Relaxed structures: Sr2PtAl

In Sr2PtAl, every Pt atom was replaced by Ni, Cu or Au. Each began in the structure of Sr2PtAl, and the atoms and the lattice relaxed within its symmetry.

Sr2PtAl (R3m), relaxed in AM05 (VASP):
{"group": "R3m", "cell": {"a": 4.33, "c": 24.489}, "sites": [["Al", "3a", 0, 0, 0.7536], ["Pt", "3a", 0, 0, 0.4201], ["Sr", "3a", 0, 0, 0.0002], ["Sr", "3a", 0, 0, 0.1736]]}

Sr2PtAl (R3m), relaxed in r2SCAN+rVV10 (our DFT code):
{"group": "R3m", "cell": {"a": 4.319, "c": 24.917}, "sites": [["Al", "3a", 0, 0, 0.7536], ["Pt", "3a", 0, 0, 0.4201], ["Sr", "3a", 0, 0, 0.1743], ["Sr", "3a", 0, 0, 0.9995]]}

Sr2PtAl (R3m), relaxed in OFR2 (VASP):
{"group": "R3m", "cell": {"a": 4.316, "c": 24.661}, "sites": [["Al", "3a", 0, 0, 0.2464], ["Pt", "3a", 0, 0, 0.5799], ["Sr", "3a", 0, 0, 0.0004], ["Sr", "3a", 0, 0, 0.8258]]}

Sr2PtAl (R3m), relaxed in HISS+SOC (our DFT code):
{"group": "R3m", "cell": {"a": 4.35, "c": 25.07}, "sites": [["Al", "3a", 0, 0, 0.7536], ["Pt", "3a", 0, 0, 0.4201], ["Sr", "3a", 0, 0, 0.0014], ["Sr", "3a", 0, 0, 0.1724]]}

Sr2PtAl (R3m), relaxed in WC (SIESTA):
{"group": "R3m", "cell": {"a": 4.343, "c": 23.693}, "sites": [["Al", "3a", 0, 0, 0.2461], ["Pt", "3a", 0, 0, 0.5802], ["Sr", "3a", 0, 0, 0.0012], ["Sr", "3a", 0, 0, 0.825]]}

Sr2NiAl (R3m), relaxed in PBEsol (our DFT code):
{"group": "R3m", "cell": {"a": 4.204, "c": 24.475}, "sites": [["Al", "3a", 0, 0, 0.2464], ["Ni", "3a", 0, 0, 0.5799], ["Sr", "3a", 0, 0, 0.0003], ["Sr", "3a", 0, 0, 0.8259]]}

Sr2NiAl (R3m), relaxed in r2SCAN+rVV10 (our DFT code):
{"group": "R3m", "cell": {"a": 4.215, "c": 25.049}, "sites": [["Al", "3a", 0, 0, 0.2464], ["Ni", "3a", 0, 0, 0.5799], ["Sr", "3a", 0, 0, 0.0006], ["Sr", "3a", 0, 0, 0.8256]]}

Sr2NiAl (R3m), relaxed in OFR2 (VASP):
{"group": "R3m", "cell": {"a": 4.206, "c": 24.798}, "sites": [["Al", "3a", 0, 0, 0.2464], ["Ni", "3a", 0, 0, 0.58], ["Sr", "3a", 0, 0, 0.0006], ["Sr", "3a", 0, 0, 0.8255]]}

Sr2NiAl (R3m), relaxed in HISS+SOC (our DFT code):
{"group": "R3m", "cell": {"a": 4.242, "c": 25.198}, "sites": [["Al", "3a", 0, 0, 0.2464], ["Ni", "3a", 0, 0, 0.5799], ["Sr", "3a", 0, 0, 0.8262], ["Sr", "3a", 0, 0, 0]]}

Sr2NiAl (R3m), relaxed in HSE06 (our DFT code):
{"group": "R3m", "cell": {"a": 4.243, "c": 25.142}, "sites": [["Al", "3a", 0, 0, 0.2464], ["Ni", "3a", 0, 0, 0.5799], ["Sr", "3a", 0, 0, 0.0002], ["Sr", "3a", 0, 0, 0.826]]}

Sr2CuAl (R3m), relaxed in r2SCAN+rVV10 (our DFT code):
{"group": "R3m", "cell": {"a": 4.396, "c": 24.351}, "sites": [["Al", "3a", 0, 0, 0.7536], ["Cu", "3a", 0, 0, 0.4201], ["Sr", "3a", 0, 0, 0.0006], ["Sr", "3a", 0, 0, 0.1732]]}

Sr2CuAl (R3m), relaxed in OFR2 (VASP):
{"group": "R3m", "cell": {"a": 4.375, "c": 24.163}, "sites": [["Al", "3a", 0, 0, 0.7536], ["Cu", "3a", 0, 0, 0.42], ["Sr", "3a", 0, 0, 0.0003], ["Sr", "3a", 0, 0, 0.1737]]}

Sr2CuAl (R3m), relaxed in HISS+SOC (our DFT code):
{"group": "R3m", "cell": {"a": 4.458, "c": 24.697}, "sites": [["Al", "3a", 0, 0, 0.7536], ["Cu", "3a", 0, 0, 0.4201], ["Sr", "3a", 0, 0, 0.0015], ["Sr", "3a", 0, 0, 0.1723]]}

Sr2CuAl (R3m), relaxed in HSE06 (our DFT code):
{"group": "R3m", "cell": {"a": 4.447, "c": 24.658}, "sites": [["Al", "3a", 0, 0, 0.2464], ["Cu", "3a", 0, 0, 0.5799], ["Sr", "3a", 0, 0, 0.8272], ["Sr", "3a", 0, 0, 0.999]]}

Sr2AuAl (R3m), relaxed in AM05 (VASP):
{"group": "R3m", "cell": {"a": 4.493, "c": 23.826}, "sites": [["Al", "3a", 0, 0, 0.7536], ["Au", "3a", 0, 0, 0.4201], ["Sr", "3a", 0, 0, 0.1739], ["Sr", "3a", 0, 0, 0.9999]]}

Sr2AuAl (R3m), relaxed in r2SCAN+rVV10 (our DFT code):
{"group": "R3m", "cell": {"a": 4.497, "c": 24.215}, "sites": [["Al", "3a", 0, 0, 0.7536], ["Au", "3a", 0, 0, 0.4201], ["Sr", "3a", 0, 0, 0.0001], ["Sr", "3a", 0, 0, 0.1737]]}

Sr2AuAl (R3m), relaxed in OFR2 (VASP):
{"group": "R3m", "cell": {"a": 4.48, "c": 24.043}, "sites": [["Al", "3a", 0, 0, 0.7536], ["Au", "3a", 0, 0, 0.4201], ["Sr", "3a", 0, 0, 0.1739], ["Sr", "3a", 0, 0, 0]]}

Sr2AuAl (R3m), relaxed in HISS+SOC (our DFT code):
{"group": "R3m", "cell": {"a": 4.515, "c": 24.585}, "sites": [["Al", "3a", 0, 0, 0.2464], ["Au", "3a", 0, 0, 0.5799], ["Sr", "3a", 0, 0, 0.8277], ["Sr", "3a", 0, 0, 0.9985]]}

Sr2AuAl (R3m), relaxed in HSE06 (our DFT code):
{"group": "R3m", "cell": {"a": 4.536, "c": 24.451}, "sites": [["Al", "3a", 0, 0, 0.7537], ["Au", "3a", 0, 0, 0.4201], ["Sr", "3a", 0, 0, 0.0012], ["Sr", "3a", 0, 0, 0.1726]]}

Sr2AuAl (R3m), relaxed in WC (SIESTA):
{"group": "R3m", "cell": {"a": 4.517, "c": 22.726}, "sites": [["Al", "3a", 0, 0, 0.2456], ["Au", "3a", 0, 0, 0.5811], ["Sr", "3a", 0, 0, 0.0017], ["Sr", "3a", 0, 0, 0.8241]]}

Sr2CuAl (R3m), held on the lattice of Sr2PtAl, relaxed in r2SCAN (our DFT code):
{"group": "R3m", "cell": {"a": 4.335, "c": 25.124}, "sites": [["Al", "3a", 0, 0, 0.7536], ["Cu", "3a", 0, 0, 0.4201], ["Sr", "3a", 0, 0, 0.0006], ["Sr", "3a", 0, 0, 0.1732]]}

Sr2CuAl (R3m), held on the lattice of Sr2PtAl, relaxed in PBEsol (our DFT code):
{"group": "R3m", "cell": {"a": 4.328, "c": 24.286}, "sites": [["Al", "3a", 0, 0, 0.2465], ["Cu", "3a", 0, 0, 0.5798], ["Sr", "3a", 0, 0, 0.8266], ["Sr", "3a", 0, 0, 0.9996]]}

Sr2CuAl (R3m), held on the lattice of Sr2PtAl, relaxed in r2SCAN+rVV10 (our DFT code):
{"group": "R3m", "cell": {"a": 4.318, "c": 24.927}, "sites": [["Al", "3a", 0, 0, 0.2464], ["Cu", "3a", 0, 0, 0.5798], ["Sr", "3a", 0, 0, 0.0002], ["Sr", "3a", 0, 0, 0.826]]}

Sr2CuAl (R3m), held on the lattice of Sr2PtAl, relaxed in OFR2 (VASP):
{"group": "R3m", "cell": {"a": 4.316, "c": 24.656}, "sites": [["Al", "3a", 0, 0, 0.7535], ["Cu", "3a", 0, 0, 0.4202], ["Sr", "3a", 0, 0, 0.1739], ["Sr", "3a", 0, 0, 0.9998]]}

Sr2CuAl (R3m), held on the lattice of Sr2PtAl, relaxed in HISS+SOC (our DFT code):
{"group": "R3m", "cell": {"a": 4.35, "c": 25.059}, "sites": [["Al", "3a", 0, 0, 0.2464], ["Cu", "3a", 0, 0, 0.5799], ["Sr", "3a", 0, 0, 0.0007], ["Sr", "3a", 0, 0, 0.8255]]}

Sr2CuAl (R3m), held on the lattice of Sr2PtAl, relaxed in HSE06 (our DFT code):
{"group": "R3m", "cell": {"a": 4.368, "c": 24.923}, "sites": [["Al", "3a", 0, 0, 0.7536], ["Cu", "3a", 0, 0, 0.4201], ["Sr", "3a", 0, 0, 0.1744], ["Sr", "3a", 0, 0, 0.9993]]}
